Relaxed structures: WReO6

In WReO6, one Re atom in 4 was replaced by V or Nb. All runs used one cell of 32 atoms, in which the atoms and the lattice relaxed.

V substituting for Re in WReO6 (P4/mmm), 1 in 4, relaxed in PBEsol (VASP):
32
Lattice="-5.3578 5.3575 0 -5.3582 -5.3578 0 5.358 0.0002 7.5391" pbc="T T T"
O -4.033 -4.008 0.019
Re -2.71 -2.679 0.047
O -4.036 -1.353 0.017
O -6.734 -1.344 0.02
O -1.373 1.347 0.019
O -2.636 -2.678 1.859
O -5.376 0.025 1.883
O -0.019 -0.023 1.882
O -2.727 2.677 1.873
O -3.935 -4.025 3.762
O -1.282 -3.946 3.762
V -2.378 -2.671 3.762
O -4.02 -1.416 3.762
O -1.369 -1.326 3.762
W -5.297 -0.189 3.762
W 0.078 0.181 3.762
O -3.966 1.29 3.762
O -1.32 1.418 3.762
Re -2.78 2.67 3.762
O -4.049 3.983 3.762
O -1.406 4.02 3.762
O -5.376 0.025 5.642
O -0.019 -0.023 5.642
O -2.636 -2.678 5.665
O -2.727 2.677 5.651
Re -2.71 -2.679 7.477
O 3.982 -1.344 7.504
W -0.037 0 7.532
W 5.321 0.001 7.532
O -1.373 1.347 7.506
O 1.325 1.35 7.505
O 1.322 4.005 7.507

Nb substituting for Re in WReO6 (P4/mmm), 1 in 4, relaxed in PBEsol (VASP):
{"group": "I4/mmm", "cell": {"a": 7.606, "c": 15.228}, "sites": [["Nb", "2b", 0, 0, 0.5], ["O", "4e", 0, 0, 0.1242], ["O", "4e", 0, 0, 0.3694], ["O", "8g", 0, 0.5, 0.1257], ["O", "8i", 0, 0.2461, 0], ["O", "8j", 0, 0.2544, 0.5], ["O", "16n", 0, 0.248, 0.2481], ["Re", "2a", 0, 0, 0], ["Re", "4e", 0, 0, 0.2494], ["W", "4c", 0, 0.5, 0], ["W", "4d", 0, 0.5, 0.25]]}
